Relaxed structures from a DFT study of interstitial Pt in InAs (F-43m)

They can include metastable forms and reference structures, such as a clean host or a free molecule. Learned potentials proposed many of the starting structures, and made any amorphous part.

A periodic cell (As27In27Pt, charge +4), relaxed in r2SCAN+rVV10:
55
Lattice="9.1235 0 -9.1235 0 9.1235 -9.1235 9.1235 9.1235 0" pbc="T T T"
As 10.671 10.643 -16.706
As 13.675 13.686 -16.738
As 16.704 16.675 -16.715
In 9.13 6.087 -15.182
In 12.135 9.102 -15.175
In 15.153 12.164 -15.221
As 10.628 7.581 -13.676
As 13.683 10.607 -13.704
As 16.708 13.639 -13.708
As 10.59 13.652 -13.722
As 13.601 16.64 -13.733
As 7.597 10.651 -13.62
In 12.05 12.049 -12.264
In 12.147 6.093 -12.154
In 9.131 9.103 -12.169
In 15.162 9.107 -12.151
In 9.123 3.051 -12.133
In 6.271 6.121 -12.116
Pt 12.665 15.74 -11.641
As 13.557 13.609 -10.774
As 10.634 4.56 -10.652
As 16.7 10.626 -10.668
As 10.563 16.637 -10.74
As 7.646 7.64 -10.568
As 13.655 7.594 -10.645
As 10.61 10.608 -10.626
As 4.597 10.71 -10.579
As 7.57 13.694 -10.635
In 9.096 12.173 -9.164
In 6.123 3.053 -9.059
In 12.131 3.083 -9.113
In 9.149 6.066 -9.118
In 15.166 6.096 -9.144
In 12.153 9.108 -9.137
In 6.085 9.153 -9.109
In 9.085 0.073 -9.025
In 3.072 6.126 -8.926
As 7.594 4.594 -7.588
As 10.608 7.625 -7.615
As 13.634 10.638 -7.608
As 7.597 10.677 -7.599
As 10.607 13.649 -7.61
As 4.609 7.651 -7.549
In 12.073 6.036 -6.169
In 6.155 0.099 -6.101
In 9.066 3.008 -6.112
In 3.043 3.059 -6.055
In 9.078 9.121 -6.104
In 6.05 6.067 -6.05
As 7.548 7.628 -4.588
As 10.593 10.632 -4.591
As 4.526 4.568 -4.548
In 9.001 6.033 -3.14
In 3.074 0.213 -2.995
In 6.058 3.09 -3.044

A periodic cell (As27In27Pt, charge +2), relaxed in r2SCAN+rVV10:
55
Lattice="9.1235 0 -9.1235 0 9.1235 -9.1235 9.1235 9.1235 0" pbc="T T T"
As 13.684 13.626 -16.789
As 16.754 16.642 -16.754
As 10.667 10.611 -16.734
In 15.158 12.198 -15.16
As 10.632 7.587 -13.667
As 13.691 10.578 -13.692
As 7.627 10.655 -13.69
As 16.789 13.621 -13.69
As 13.704 16.756 -13.701
As 10.599 13.676 -13.595
Pt 12.751 14.577 -12.74
In 6.253 6.128 -12.242
In 9.104 9.109 -12.17
In 12.143 11.968 -12.133
As 4.581 10.636 -10.664
As 16.737 10.608 -10.676
As 7.598 13.671 -10.665
As 10.647 4.554 -10.646
As 7.588 7.617 -10.59
As 13.667 7.586 -10.636
As 10.569 10.597 -10.572
As 13.6 13.673 -10.592
As 10.64 16.753 -10.644
In 6.165 3.041 -9.156
In 9.121 0.007 -9.121
In 3.016 6.148 -9.089
In 9.138 6.074 -9.135
In 12.172 9.108 -9.105
In 6.068 9.165 -9.087
In 9.092 12.213 -9.085
As 7.601 4.576 -7.602
As 4.571 7.61 -7.587
As 10.591 7.618 -7.589
As 13.696 10.648 -7.631
As 7.575 10.68 -7.574
As 10.669 13.673 -7.599
In 6.21 0.049 -6.201
In 9.157 3.048 -6.153
In 12.244 6.132 -6.244
In 3.076 3.05 -6.083
In 0.039 6.061 -6.072
In 6.079 6.091 -6.077
In 3.031 9.093 -6.069
In 9.096 9.172 -6.061
As 4.563 4.57 -4.564
As 7.591 7.61 -4.575
As 10.675 10.638 -4.58
In 6.078 3.053 -3.065
In 3.053 0.023 -3.046
In 0.055 3.007 -3.029
In 3.04 6.08 -3.039
In 9.088 6.144 -3.013
In 6.073 9.088 -3.033
In 3.029 3.006 -0.047
In 6.073 6.063 -0.034

A periodic cell (As27In27Pt, charge +2, atomic moments summing to 1.3 μB), relaxed in r2SCAN+rVV10:
55
Lattice="9.1235 0 -9.1235 0 9.1235 -9.1235 9.1235 9.1235 0" pbc="T T T"
As 10.695 10.69 -16.672
As 13.724 13.644 -16.748
As 16.709 16.736 -16.714
As 13.721 16.7 -13.752
As 10.638 7.562 -13.691
As 13.724 10.541 -13.728
As 16.728 13.65 -13.729
As 7.65 10.681 -13.638
As 10.791 13.719 -13.57
In 6.152 6.069 -12.188
In 9.115 9.064 -12.175
In 12.173 11.942 -12.181
Pt 12.155 15.552 -12.068
As 13.579 13.679 -10.772
As 10.648 4.549 -10.653
As 16.674 10.687 -10.688
As 7.593 7.577 -10.635
As 13.692 7.567 -10.643
As 4.585 10.632 -10.632
As 10.621 10.551 -10.625
As 7.617 13.658 -10.626
As 10.528 16.771 -10.55
In 6.072 3.095 -9.108
In 3.017 6.092 -9.073
In 9.13 6.063 -9.139
In 6.089 9.106 -9.119
In 12.177 9.069 -9.119
In 9.133 12.124 -9.136
In 6.099 15.201 -9.128
In 9.015 0.203 -8.999
As 7.614 4.571 -7.592
As 4.579 7.575 -7.614
As 10.626 7.58 -7.61
As 7.61 10.619 -7.614
As 13.639 10.669 -7.633
As 10.619 13.659 -7.618
In 12.191 6.07 -6.18
In 6.15 0.158 -6.128
In 3.029 3.06 -6.073
In 6.074 6.063 -6.071
In 3.031 9.057 -6.093
In 9.119 9.105 -6.094
In 6.083 12.12 -6.093
In 9.12 15.205 -6.096
In 9.155 3.109 -6.046
As 4.557 4.548 -4.558
As 7.614 7.576 -4.581
As 10.621 10.636 -4.585
In 0.009 3.058 -3.052
In 3.034 0.094 -3.036
In 6.078 3.058 -3.031
In 3.045 6.069 -3.042
In 9.079 6.09 -3.021
In 6.097 9.062 -3.032
In 3.052 3.049 -0.022

A periodic cell (As27In27Pt), relaxed in r2SCAN+rVV10:
55
Lattice="9.1235 0 -9.1235 0 9.1235 -9.1235 9.1235 9.1235 0" pbc="T T T"
As 10.687 10.585 -16.773
As 13.685 13.679 -16.785
As 16.781 16.653 -16.783
In 9.148 12.089 -15.281
In 15.293 18.186 -15.277
In 15.147 12.237 -15.144
As 10.665 7.591 -13.685
As 7.622 10.604 -13.718
As 13.693 10.601 -13.682
As 10.591 13.649 -13.725
As 16.782 13.687 -13.692
As 13.689 16.762 -13.735
Pt 12.786 14.548 -12.806
In 6.217 6.135 -12.169
In 9.154 9.13 -12.174
In 6.103 12.127 -12.195
In 12.173 18.222 -12.182
In 12.182 12.045 -12.115
As 10.653 4.545 -10.654
As 13.683 7.592 -10.664
As 4.574 10.617 -10.676
As 16.762 10.594 -10.686
As 7.604 13.665 -10.684
As 10.671 16.671 -10.678
As 7.636 7.655 -10.608
As 10.61 10.647 -10.596
As 13.764 13.708 -10.59
In 3.065 12.139 -9.16
In 9.165 18.202 -9.172
In 3.08 6.077 -9.121
In 9.121 6.058 -9.137
In 12.175 9.116 -9.136
In 6.088 9.161 -9.094
In 15.26 12.085 -9.142
In 9.093 12.203 -9.088
As 7.614 4.523 -7.625
As 4.592 7.589 -7.604
As 10.593 7.638 -7.641
As 13.713 10.595 -7.608
As 7.557 10.707 -7.56
As 10.693 13.661 -7.607
In 12.127 6.087 -6.226
In 6.101 6.049 -6.097
In 0.061 6.059 -6.094
In 3.07 9.094 -6.086
In 9.091 9.154 -6.089
In 12.196 12.125 -6.088
As 4.578 4.534 -4.575
As 7.609 7.581 -4.59
As 10.657 10.621 -4.576
In 3.058 6.056 -3.054
In 9.128 6.063 -3.078
In 6.099 9.088 -3.063
In 9.154 12.148 -3.058
In 6.088 6.062 -0.05

A periodic cell (As27In27Pt, charge +3, atomic moments summing to 0.6 μB), relaxed in r2SCAN+rVV10:
55
Lattice="9.1235 0 -9.1235 0 9.1235 -9.1235 9.1235 9.1235 0" pbc="T T T"
As 10.667 10.644 -16.705
As 13.673 13.688 -16.74
As 16.704 16.702 -16.723
In 9.111 6.093 -15.193
In 12.141 9.107 -15.173
In 15.155 12.165 -15.224
As 10.626 7.578 -13.68
As 13.681 10.617 -13.7
As 16.715 13.633 -13.705
As 10.591 13.653 -13.715
As 13.629 16.649 -13.749
As 7.598 10.647 -13.629
In 6.251 6.134 -12.157
In 12.147 6.088 -12.156
In 9.138 9.11 -12.165
In 15.169 9.104 -12.165
In 12.071 12.08 -12.244
In 9.129 3.043 -12.139
Pt 12.692 15.741 -11.62
As 16.688 10.637 -10.673
As 13.577 13.615 -10.737
As 10.558 16.655 -10.696
As 10.631 4.559 -10.648
As 7.642 7.634 -10.587
As 13.658 7.596 -10.649
As 10.616 10.619 -10.629
As 4.591 10.696 -10.588
As 7.571 13.689 -10.632
In 9.095 12.166 -9.155
In 9.086 0.095 -9.06
In 6.099 3.062 -9.083
In 12.136 3.077 -9.116
In 9.137 6.071 -9.117
In 15.173 6.099 -9.138
In 6.076 9.133 -9.111
In 12.149 9.108 -9.136
In 3.021 6.147 -8.942
As 7.591 4.579 -7.596
As 10.612 7.616 -7.614
As 13.635 10.644 -7.616
As 7.588 10.663 -7.603
As 10.604 13.643 -7.597
As 4.596 7.635 -7.547
In 6.125 0.104 -6.097
In 3.035 3.049 -6.055
In 9.072 3.014 -6.105
In 12.082 6.038 -6.149
In 6.061 6.063 -6.053
In 9.081 9.117 -6.104
As 4.53 4.56 -4.551
As 7.564 7.612 -4.581
As 10.602 10.618 -4.581
In 9.03 6.039 -3.108
In 3.069 0.177 -2.999
In 6.062 3.083 -3.04

A periodic cell (As27In27Pt, charge +2), relaxed in r2SCAN+rVV10:
55
Lattice="9.1235 0 -9.1235 0 9.1235 -9.1235 9.1235 9.1235 0" pbc="T T T"
As 13.686 13.694 -16.788
As 16.708 16.747 -16.763
As 10.658 10.661 -16.743
In 9.172 6.227 -15.252
In 12.207 15.173 -15.199
As 10.71 7.624 -13.665
As 7.624 10.627 -13.68
As 10.605 13.697 -13.728
As 16.822 13.65 -13.701
As 13.661 16.776 -13.735
As 13.776 10.609 -13.632
Pt 14.643 12.718 -12.768
In 6.068 6.236 -12.212
In 9.129 9.108 -12.175
In 6.11 12.151 -12.159
In 9.117 15.19 -12.163
In 12.009 12.227 -12.119
As 10.679 4.557 -10.652
As 10.636 16.743 -10.696
As 7.645 7.555 -10.633
As 13.703 7.58 -10.641
As 4.593 10.627 -10.649
As 10.657 10.571 -10.617
As 16.756 10.639 -10.646
As 13.689 13.636 -10.589
As 7.635 13.65 -10.642
In 6.11 9.112 -9.152
In 3.066 12.154 -9.155
In 6.118 15.193 -9.157
In 6.129 3.021 -9.097
In 9.177 6.057 -9.107
In 3.042 6.23 -9.117
In 0.029 9.139 -9.127
In 12.222 9.099 -9.095
In 9.173 12.177 -9.118
As 7.625 4.559 -7.607
As 4.623 7.622 -7.572
As 10.683 7.579 -7.595
As 7.67 10.576 -7.629
As 13.692 10.657 -7.6
As 10.675 13.711 -7.614
In 6.189 12.238 -6.269
In 6.102 0.043 -6.097
In 9.112 3.026 -6.094
In 3.074 3.08 -6.084
In 6.115 6.063 -6.068
In 9.183 9.101 -6.057
In 3.052 9.169 -6.116
As 4.603 4.547 -4.553
As 7.635 7.586 -4.574
As 10.678 10.66 -4.589
In 3.05 0.046 -3.049
In 0.062 3.021 -3.024
In 3.086 6.064 -3.045
In 6.153 9.067 -2.995

A periodic cell (As27In27Pt, charge +2, atomic moments summing to 1.3 μB), relaxed in r2SCAN+rVV10:
55
Lattice="9.1235 0 -9.1235 0 9.1235 -9.1235 9.1235 9.1235 0" pbc="T T T"
As 10.643 10.662 -16.753
As 13.675 13.691 -16.784
As 16.69 16.748 -16.764
In 9.113 12.147 -15.209
In 12.209 15.183 -15.2
As 10.679 7.604 -13.682
As 7.62 10.634 -13.678
As 10.622 13.695 -13.734
As 13.666 16.781 -13.733
As 13.774 10.573 -13.631
As 16.815 13.68 -13.649
Pt 14.668 12.739 -12.739
In 6.092 6.271 -12.184
In 9.149 9.129 -12.178
In 6.104 12.154 -12.161
In 12.039 12.189 -12.171
In 9.121 15.18 -12.17
As 4.591 10.629 -10.651
As 10.639 16.741 -10.71
As 10.686 4.57 -10.648
As 7.675 7.604 -10.605
As 13.7 7.575 -10.644
As 10.676 10.603 -10.615
As 16.762 10.635 -10.644
As 7.628 13.657 -10.65
As 13.749 13.67 -10.592
In 3.062 12.146 -9.158
In 6.111 15.184 -9.157
In 6.155 3.024 -9.084
In 9.187 6.065 -9.1
In 3.001 6.182 -9.125
In 0.029 9.112 -9.129
In 6.104 9.131 -9.13
In 12.224 9.103 -9.101
In 9.155 12.172 -9.13
As 7.638 4.573 -7.598
As 4.607 7.601 -7.601
As 10.688 7.595 -7.592
As 7.669 10.606 -7.606
As 13.697 10.664 -7.612
As 10.667 13.686 -7.617
In 0.032 6.182 -6.167
In 6.12 12.196 -6.241
In 6.096 0.047 -6.093
In 3.081 3.071 -6.083
In 6.109 6.07 -6.072
In 3.027 9.146 -6.14
In 9.18 9.105 -6.055
As 4.6 4.553 -4.559
As 7.639 7.58 -4.577
As 10.673 10.668 -4.587
In 3.054 0.044 -3.058
In 3.08 6.071 -3.058
In 0.071 3.022 -3.006
In 6.163 9.053 -2.99

A periodic cell (As64In64Pt, charge +2), relaxed in r2SCAN+rVV10:
129
Lattice="-12.1647 0 12.1647 0 12.1647 12.1647 -12.1647 12.1647 0" pbc="T T T"
In -9.133 6.121 3.035
In -12.171 9.139 3.035
In -15.197 12.167 3.043
In -6.067 3.026 3.054
As -10.645 10.659 4.548
As -13.696 13.718 4.541
As -4.564 4.578 4.558
As -7.594 7.624 4.552
In -12.181 12.183 6.028
In -9.127 3.051 6.086
In -3.043 3.058 6.079
In -12.171 6.102 6.088
In -6.086 6.097 6.075
In -0.015 6.088 6.086
In -9.139 9.127 6.056
In -18.247 12.168 6.09
As -10.672 13.726 7.539
As -7.614 4.587 7.593
As -10.638 7.626 7.612
As -4.559 7.613 7.591
As -7.57 10.607 7.585
As -13.712 10.703 7.578
As -16.748 13.719 7.59
As -13.679 16.721 7.61
In -9.078 12.229 8.933
In -9.124 0.016 9.123
In -12.161 3.055 9.127
In -6.102 3.064 9.115
In -15.198 6.104 9.114
In -9.126 6.09 9.131
In -3.038 6.09 9.108
In -18.254 9.139 9.119
In -6.059 9.111 9.149
In -12.219 9.156 9.054
In -15.258 12.187 9.107
In -12.153 15.198 9.138
As -10.641 4.571 10.645
As -13.67 7.632 10.65
As -7.588 7.592 10.647
As -4.542 10.646 10.642
As -16.742 10.661 10.642
As -19.773 13.704 10.637
As -13.75 13.724 10.62
As -16.745 16.756 10.623
As -10.681 16.8 10.612
As -13.7 19.802 10.616
As -10.618 10.592 10.686
As -7.539 13.677 10.659
Pt -9.76 12.755 11.531
In -15.234 9.127 12.143
In -9.132 15.379 12.132
In -12.165 0.014 12.165
In -15.199 3.047 12.162
In -9.123 3.05 12.164
In -18.259 6.115 12.157
In -12.155 6.088 12.159
In -9.081 9.081 12.203
In -21.298 9.156 12.157
In -6.036 12.14 12.192
In -18.261 12.186 12.158
In -12.358 12.2 12.198
In -15.255 15.241 12.151
In -18.24 18.249 12.179
In -12.185 18.315 12.151
In -15.198 21.294 12.172
As -13.713 16.774 13.641
As -13.693 4.586 13.672
As -16.736 7.62 13.692
As -10.64 7.592 13.697
As -13.716 10.602 13.729
As -7.581 10.637 13.703
As -19.775 10.668 13.676
As -22.814 13.703 13.679
As -16.735 13.7 13.679
As -10.637 13.657 13.743
As -4.544 13.696 13.691
As -19.766 16.731 13.685
As -7.582 16.745 13.716
As -16.723 19.779 13.688
As -10.646 19.796 13.677
As -13.683 22.822 13.682
In -12.171 3.062 15.185
In -15.21 6.094 15.199
In -12.137 9.108 15.228
In -18.254 9.16 15.197
In -9.09 12.137 15.246
In -21.294 12.185 15.192
In -15.22 12.198 15.209
In -18.249 15.219 15.204
In -12.215 15.318 15.202
In -21.27 18.249 15.212
In -15.212 18.27 15.213
In -18.226 21.291 15.223
As -13.697 7.611 16.728
As -10.647 10.646 16.745
As -16.728 10.664 16.726
As -19.772 13.697 16.72
As -13.671 13.708 16.707
As -7.597 13.697 16.742
As -16.727 16.737 16.725
As -22.83 16.756 16.705
As -10.63 16.755 16.728
As -19.765 19.781 16.729
As -13.682 19.783 16.729
As -16.721 22.826 16.733
In -15.208 9.143 18.244
In -18.245 12.192 18.238
In -12.161 12.192 18.245
In -21.301 15.239 18.193
In -15.203 15.226 18.241
In -18.235 18.27 18.237
In -15.211 21.297 18.239
In -21.279 21.294 18.255
As -19.817 16.777 19.739
As -13.7 10.681 19.753
As -16.74 13.707 19.777
As -10.644 13.702 19.769
As -13.683 16.737 19.773
As -22.838 19.803 19.752
As -16.725 19.784 19.773
As -19.771 22.822 19.771
In -18.24 15.322 21.216
In -12.177 9.167 21.276
In -15.206 12.191 21.293
In -21.306 18.316 21.27
As -13.681 13.701 22.808
As -16.727 16.753 22.825
As -19.778 19.794 22.809
As -22.816 22.832 22.801

A periodic cell (As64In64Pt), relaxed in r2SCAN+rVV10:
129
Lattice="-12.1647 0 12.1647 0 12.1647 12.1647 -12.1647 12.1647 0" pbc="T T T"
In -3.023 0.001 3.023
In -6.08 3.04 3.041
In -9.119 6.086 3.039
In -12.159 9.134 3.046
As -4.558 4.561 4.556
As -7.601 7.604 4.561
As -10.641 10.654 4.568
As -13.682 13.686 4.558
In -9.116 3.034 6.08
In -3.038 3.043 6.078
In -12.152 6.079 6.079
In -6.079 6.08 6.077
In -15.169 9.121 6.078
In -9.122 9.126 6.082
In -12.162 12.174 6.086
In -6.079 12.159 6.078
In -9.114 15.187 6.083
As -7.601 4.561 7.598
As -10.643 7.606 7.603
As -4.562 7.603 7.599
As -7.605 10.648 7.604
As -13.68 10.658 7.609
As -16.722 13.681 7.591
As -10.648 13.693 7.611
As -13.679 16.73 7.593
In -9.127 0.015 9.121
In -12.169 3.05 9.123
In -6.081 3.036 9.113
In -15.182 6.089 9.117
In -9.122 6.082 9.12
In -3.037 6.086 9.116
In -12.163 9.129 9.124
In -6.082 9.125 9.121
In -0.015 9.13 9.115
In -18.134 9.177 9.137
In -15.193 12.189 9.127
In -9.125 12.168 9.126
In -3.047 12.171 9.124
In -12.167 15.22 9.126
In -6.079 15.181 9.116
In -9.138 18.138 9.171
As -10.647 4.569 10.642
As -13.686 7.616 10.649
As -7.604 7.605 10.641
As -4.568 10.65 10.643
As -10.646 10.65 10.645
As -19.774 13.701 10.641
As -16.722 16.724 10.628
As -13.699 19.78 10.641
As -16.71 10.705 10.684
As -13.68 13.703 10.652
As -7.61 13.69 10.65
As -10.688 16.728 10.698
In -6.078 6.079 12.149
In -15.191 3.03 12.163
In -9.127 3.048 12.161
In -12.168 6.088 12.162
In -21.279 9.137 12.18
In -15.212 9.131 12.169
In -9.126 9.127 12.16
In -3.047 9.131 12.162
In -18.267 12.203 12.191
In -12.167 12.171 12.166
In -6.086 12.17 12.164
In -15.208 15.221 12.171
In -9.128 15.208 12.177
In -6.027 18.185 12.158
In -12.194 18.288 12.196
As -13.685 4.564 13.682
As -16.728 7.6 13.678
As -10.653 7.613 13.68
As -19.767 10.661 13.702
As -13.695 10.657 13.683
As -7.611 10.653 13.681
As -22.807 13.68 13.674
As -16.73 13.714 13.701
As -10.654 13.693 13.689
As -4.56 13.685 13.683
As -19.76 16.725 13.671
As -13.701 16.742 13.702
As -7.599 16.726 13.684
As -16.723 19.762 13.671
As -10.638 19.783 13.697
As -13.675 22.807 13.674
In -12.164 3.03 15.187
In -15.207 6.086 15.202
In -9.118 6.084 15.171
In -18.247 9.123 15.201
In -12.181 9.131 15.197
In -6.081 9.119 15.172
In -21.287 12.178 15.214
In -15.213 12.179 15.208
In -9.126 12.179 15.201
In -18.242 15.239 15.229
In -12.173 15.218 15.209
In -15.229 18.253 15.23
As -13.682 7.601 16.722
As -16.723 10.64 16.721
As -10.696 10.696 16.705
As -19.756 13.687 16.724
As -13.706 13.711 16.729
As -7.591 13.677 16.726
As -22.773 16.696 16.69
As -10.631 16.723 16.723
As -19.776 19.778 16.682
As -13.669 19.764 16.721
As -16.69 22.775 16.689
As -16.775 16.785 16.774
In -9.169 9.148 18.125
In -12.157 6.022 18.179
In -15.204 9.122 18.245
In -15.232 15.238 18.242
In -18.182 24.315 18.187
In -12.196 12.199 18.265
In -18.311 18.32 18.309
As -22.898 19.753 19.744
As -19.766 22.889 19.739
As -13.702 10.654 19.768
As -16.722 13.681 19.757
As -10.65 13.701 19.77
As -19.769 16.695 19.776
As -13.68 16.729 19.759
As -16.687 19.785 19.77
Pt -20.669 20.636 20.651
As -13.677 13.679 22.806
As -16.695 16.699 22.776
As -22.8 22.8 22.798
As -19.721 19.785 22.894
In -24.314 24.316 24.313

A periodic cell (As64In64Pt, charge +1, atomic moments summing to 0.6 μB), relaxed in r2SCAN+rVV10:
129
Lattice="-12.1647 0 12.1647 0 12.1647 12.1647 -12.1647 12.1647 0" pbc="T T T"
In -3.029 3.034 0.003
In -9.148 9.15 0.034
In -3.023 0.006 3.025
In -0.002 3.034 3.031
In -6.075 3.054 3.028
In -9.113 6.09 3.036
In -3.039 6.08 3.041
In -12.168 9.133 3.049
In -6.085 9.129 3.045
In -9.132 12.17 3.05
As -4.559 4.563 4.561
As -7.599 7.606 4.561
As -10.647 10.647 4.569
As -13.683 13.687 4.564
In -5.992 0.021 5.994
In -9.112 3.045 6.083
In -3.027 3.054 6.078
In -12.145 6.079 6.074
In -6.077 6.086 6.079
In -15.165 9.114 6.073
In -9.121 9.126 6.082
In -3.043 9.128 6.087
In -12.167 12.166 6.085
In -6.081 12.161 6.081
In -9.122 15.173 6.077
As -7.596 4.566 7.599
As -10.639 7.604 7.602
As -4.56 7.606 7.601
As -13.684 10.647 7.608
As -7.603 10.647 7.604
As -16.715 13.687 7.601
As -10.651 13.684 7.609
As -13.663 16.749 7.592
In -9.133 0.031 9.137
In -12.162 3.046 9.127
In -6.08 3.046 9.115
In -15.162 6.072 9.12
In -9.12 6.083 9.121
In -3.035 6.091 9.115
In -12.156 9.125 9.121
In -6.082 9.126 9.122
In -18.098 9.16 9.093
In -15.203 12.165 9.125
In -9.124 12.164 9.125
In -3.049 12.171 9.133
In -12.181 15.2 9.115
In -6.077 15.174 9.122
In -9.149 18.087 9.148
In -0.032 9.151 9.15
As -10.641 4.565 10.643
As -13.675 7.609 10.647
As -7.601 7.604 10.641
As -10.644 10.647 10.645
As -4.567 10.647 10.647
As -19.766 13.704 10.645
As -13.692 13.688 10.647
As -16.716 16.724 10.627
As -16.721 10.676 10.689
As -7.608 13.684 10.651
As -10.699 16.701 10.698
As -13.702 19.776 10.653
In -18.165 6.051 12.149
In -6.074 6.08 12.146
In -12.163 0.01 12.165
In -9.126 3.047 12.165
In -12.161 6.081 12.162
In -15.188 9.124 12.172
In -9.121 9.125 12.157
In -3.048 9.134 12.169
In -18.272 12.193 12.189
In -12.159 12.174 12.16
In -6.084 12.166 12.167
In -15.209 15.213 12.167
In -9.114 15.202 12.18
In -12.192 18.278 12.193
As -13.683 4.566 13.685
As -16.719 7.615 13.687
As -10.646 7.609 13.678
As -7.607 10.647 13.684
As -19.772 10.655 13.701
As -13.682 10.66 13.684
As -22.806 13.688 13.684
As -16.728 13.7 13.695
As -10.645 13.689 13.691
As -4.562 13.687 13.684
As -19.752 16.722 13.669
As -13.697 16.729 13.697
As -7.589 16.749 13.664
As -16.717 19.755 13.672
As -10.652 19.775 13.703
As -13.678 22.811 13.679
In -9.119 6.073 15.165
In -12.171 9.124 15.19
In -6.072 9.115 15.166
In -15.208 12.174 15.209
In -9.124 12.165 15.203
In -18.245 15.222 15.22
In -12.166 15.214 15.21
In -15.223 18.243 15.223
As -13.685 7.615 16.722
As -16.721 10.644 16.723
As -10.687 10.676 16.722
As -19.76 13.678 16.72
As -13.693 13.7 16.728
As -7.599 13.687 16.716
As -22.775 16.703 16.699
As -10.625 16.724 16.717
As -19.754 19.752 16.675
As -13.671 19.755 16.717
As -16.689 22.771 16.691
As -16.758 16.756 16.758
In -9.092 9.161 18.103
In -12.147 6.052 18.171
In -15.22 15.223 18.245
In -12.187 12.193 18.273
In -18.288 18.282 18.288
As -13.699 10.655 19.773
As -16.719 13.679 19.76
As -10.642 13.702 19.768
As -19.762 16.679 19.762
As -13.667 16.721 19.753
As -16.674 19.75 19.753
As -22.874 19.768 19.801
As -19.754 22.895 19.758
Pt -20.672 20.663 20.68
As -13.682 13.688 22.807
As -16.696 16.702 22.774
As -22.811 22.824 22.813
As -19.8 19.765 22.877

A periodic cell (As27In27Pt, charge +2), relaxed in r2SCAN+rVV10:
55
Lattice="9.1235 0 -9.1235 0 9.1235 -9.1235 9.1235 9.1235 0" pbc="T T T"
As 10.694 10.685 -16.656
As 13.715 13.639 -16.734
As 16.717 16.738 -16.714
In 9.187 12.261 -15.148
As 13.762 16.736 -13.778
As 10.642 7.552 -13.689
As 13.721 10.532 -13.724
As 16.721 13.637 -13.714
As 7.672 10.683 -13.64
As 10.789 13.717 -13.553
In 9.111 9.05 -12.171
In 12.172 11.941 -12.176
In 6.092 12.179 -12.155
In 15.239 15.216 -12.219
Pt 12.147 15.604 -12.123
As 13.555 13.693 -10.77
As 16.655 10.687 -10.685
As 10.646 4.535 -10.648
As 7.588 7.553 -10.637
As 13.69 7.556 -10.643
As 10.619 10.537 -10.624
As 4.591 10.627 -10.628
As 7.62 13.654 -10.62
As 10.533 16.792 -10.533
In 6.031 3.137 -9.161
In 9.12 6.05 -9.127
In 6.088 9.088 -9.117
In 12.174 9.06 -9.113
In 9.135 12.117 -9.133
In 6.097 15.2 -9.118
In 12.1 15.239 -9.095
In 9.018 0.237 -9.011
As 13.642 10.678 -7.66
As 7.61 4.535 -7.599
As 4.577 7.55 -7.615
As 10.627 7.561 -7.604
As 7.608 10.607 -7.613
As 10.619 13.649 -7.612
In 6.154 0.211 -6.143
In 3.036 3.057 -6.081
In 6.088 6.05 -6.082
In 12.217 6.098 -6.145
In 3.039 9.046 -6.098
In 9.118 9.093 -6.091
In 6.084 12.114 -6.088
In 9.114 15.196 -6.089
As 4.564 4.535 -4.558
As 7.616 7.558 -4.576
As 10.623 10.627 -4.588
In 3.042 0.113 -3.043
In 0.004 3.047 -3.047
In 3.045 6.055 -3.041
In 9.101 6.117 -2.983
In 6.099 9.054 -3.035
In 3.051 3.045 -0.011

A periodic cell (As27In27Pt, charge +2), relaxed in r2SCAN+rVV10:
55
Lattice="9.1235 0 -9.1235 0 9.1235 -9.1235 9.1235 9.1235 0" pbc="T T T"
In 12.15 12.235 -18.084
In 15.252 15.182 -18.095
As 10.695 10.555 -16.689
As 16.67 16.864 -16.697
As 13.733 13.662 -16.432
In 18.055 15.19 -15.264
In 9.324 12.233 -15.212
As 10.53 7.423 -13.683
As 13.673 10.147 -13.694
As 16.405 13.653 -13.728
As 13.688 17.247 -13.684
As 7.728 10.813 -13.647
As 10.969 13.664 -13.625
Pt 13.713 13.692 -13.647
In 6.01 6.487 -12.235
In 9.109 9.09 -12.229
In 12.202 11.734 -12.196
In 18.063 12.231 -12.143
In 9.302 15.185 -12.108
As 13.639 13.644 -10.952
As 16.673 10.551 -10.692
As 10.692 16.867 -10.686
As 10.608 4.495 -10.621
As 13.666 7.431 -10.556
As 7.634 7.637 -10.601
As 10.6 10.51 -10.602
As 7.669 13.728 -10.588
As 4.612 10.817 -10.535
In 15.236 12.236 -9.292
In 12.115 15.187 -9.296
In 9.122 0.035 -9.124
In 9.134 6.042 -9.112
In 6.008 9.098 -9.129
In 12.237 9.094 -9.107
In 9.117 12.119 -9.123
As 4.574 7.421 -7.701
As 13.637 10.825 -7.719
As 10.569 13.734 -7.67
As 7.649 4.489 -7.623
As 10.626 7.636 -7.622
As 7.634 10.519 -7.636
In 6.154 0.371 -6.159
In 2.951 8.819 -6.17
In 2.992 3.155 -6.125
In 6.122 6.003 -6.111
In 12.262 6.454 -6.002
In 9.139 9.095 -6.016
In 6.029 11.748 -6.047
As 4.562 4.559 -4.564
As 7.71 7.427 -4.573
As 10.522 10.822 -4.607
In 2.967 0.371 -2.972
In 6.132 3.144 -3.008
In 3.004 6.007 -3.019
In 6.16 8.825 -2.971
